Crystal record: Ca2SnGeAs4 (I-4)

Ca2SnGeAs4 was modelled from Cd2SnGeAs4 (I-4) by replacing Cd by Ca.

Method
Structure relaxed by r2SCAN in our DFT code. Relaxed separately: the hybrid HSE06 (VASP) and PBEsol (our DFT code).

Computing times, on virtual CPUs of a shared AMD EPYC server
Method | k-points | One run
r2SCAN (our DFT code) | 6×6×6 | 88 s on 1 CPU
PBEsol (our DFT code) | 6×6×6 | 52 s on 1 CPU
r2SCAN+rVV10+SOC (our DFT code) | 6×6×6 | 3.9 min on 8 CPUs
TM (VASP) | 6×6×6 | not given
HSE06 (VASP) | 3×3×3 | not given
One run is the wall time to compute the 8-atom cell from scratch, at fixed geometry with those k-points, plus any analysis of its bands, orbitals and charges, which differs between methods. Semilocal runs correct the energies, forces and stresses of HSE06 (VASP) for a coarse k-mesh, and a single run's time leaves them out.

The cell's proportions changed by 57% as it relaxed. A machine-learned potential finds that this structure, once disturbed, distorts and gains at least 36 meV per atom. The HSE06 k-mesh is coarse, which can put its gap about 0.1 eV off.

Structure
The crystal is tetragonal (I-4). Its primitive cell in extended XYZ format, in Å:
8
Lattice="-3.4809 3.4809 4.5639 3.4809 -3.4809 4.5639 3.4809 3.4809 -4.5639" pbc="T T T"
Ge 0 3.481 2.282
As 1.831 -1.384 5.757
As 2.097 1.65 -1.193
As 1.65 4.865 1.193
As 1.384 1.831 3.371
Ca 0 0 0
Ca 3.481 0 2.282
Sn 0 0 4.564

Stability
At 0 K, r2SCAN finds no imaginary vibration at the zone centre, though PBEsol finds it unstable against strain.

Properties
Property | Method and value
Band gap (eV) | r2SCAN gives 0.98, HSE06 gives 1.38, PBEsol gives 0.44
Formation energy (eV/atom) | r2SCAN gives −0.606, HSE06 gives −0.569, PBEsol gives −0.463
Volume per atom (Å³) | r2SCAN gives 27.65, HSE06 gives 27.76, PBEsol gives 26.56
Harmonic-mean electron mass (m_e) | r2SCAN gives 1.369, HSE06 gives 1.404, PBEsol gives 1.773
Harmonic-mean hole mass (m_e) | r2SCAN gives 0.32, HSE06 gives 0.30, PBEsol gives 0.20
Highest TO phonon at Γ (cm⁻¹) | r2SCAN gives 272, PBEsol gives 273

In r2SCAN the gap is indirect; the valence edge is mainly As p; the conduction edge is mainly As p and Ge s.